Computed properties of ZrV2S4Se2 (P-3m1)

ZrV2S4Se2 was derived from TiSn2S4Se2 (P-3m1; itself made from SnS2 by substitution) by replacing Sn by V, then replacing Ti by Zr.

Our DFT code relaxed the cell in rVV10, with our DFT code's soft PAW datasets, plane waves to 420 eV, Gaussian smearing of 0.1 eV. A copy was also relaxed with r2SCAN+rVV10 (our DFT code) and vdW-DF2 (VASP).

Computing times, on virtual CPUs of a shared AMD EPYC server
Method | k-points | One run
rVV10 (our DFT code) | 10×10×2 | 49 s on 1 CPU
vdW-DF2 (VASP) | 10×10×2 | not given
r2SCAN+rVV10 (our DFT code) | 10×10×2 | 37 s on 2 CPUs
PBEsol+DMFT (w2dynamics) | 12×12×2 | not given
One run is the wall time to compute the 9-atom cell from scratch, at fixed geometry with those k-points, plus any analysis of its bands, orbitals and charges, which differs between methods. DMFT's k-points and times are for primitive cells, which can have fewer atoms, and one run covers its bands and all the iterations of its loop.

The formation energy's elemental references include the S8 molecule. vdW-DF2 is the second nonlocal van der Waals functional, made for molecules. Bulk ZrV2S4Se2 was computed with parallel spins. At its relaxed geometry under rVV10, the lower of two antiparallel starts ends within 15 meV per magnetic atom, so the true order is left open. The geometry comes from the rVV10 functional, which tends to make lattice constants too large, by up to about 3%.

The crystal is trigonal (P-3m1). Its primitive cell in POSCAR format:
ZrV2S4Se2
1.0
3.5073 0 0
-1.7537 3.0374 0
0 0 17.5702
S Zr Se V
4 1 2 2
Direct
0.3333 0.6667 0.0882
0.6667 0.3333 0.2506
0.3333 0.6667 0.7494
0.6667 0.3333 0.9118
0 0 0
0.3333 0.6667 0.4141
0.6667 0.3333 0.5859
0 0 0.3235
0 0 0.6765

Method | Formation energy (eV/atom) | Spin moment per atom (μB) | Volume per atom (Å³) | Bulk modulus (GPa)
rVV10 | −1.066 | 0.23 | 20.80 | 40
r2SCAN+rVV10 | −1.234 | 0.23 | 20.46 | n/a
vdW-DF2 | −1.111 | 0.23 | 22.82 | n/a

It has no band gap in rVV10, and the states at the Fermi level are mainly V d. The hybrid HSE06 in our DFT code has no result, as its electronic state failed the program's own checks. The hybrid HSE06 in the program VASP has no result, as it failed a test of convergence. Dynamical mean-field theory (PBEsol+DMFT in w2dynamics; U = 4.9 eV and J = 0.64 eV on V d; a static U of 3 eV on S p and 3 eV on Se p) describes the paramagnet at 600 K. Such results depend on U and J, and some true Mott insulators stay metals. The paramagnet is a metal whose quasiparticles are damped, so its mass enhancement is rough. It has a mass enhancement of 1.9 and unscreened d moments of up to 0.9 μB.

At 0 K, rVV10 finds no imaginary vibration at the zone centre, though r2SCAN+rVV10 finds a vibration that is very soft or unstable.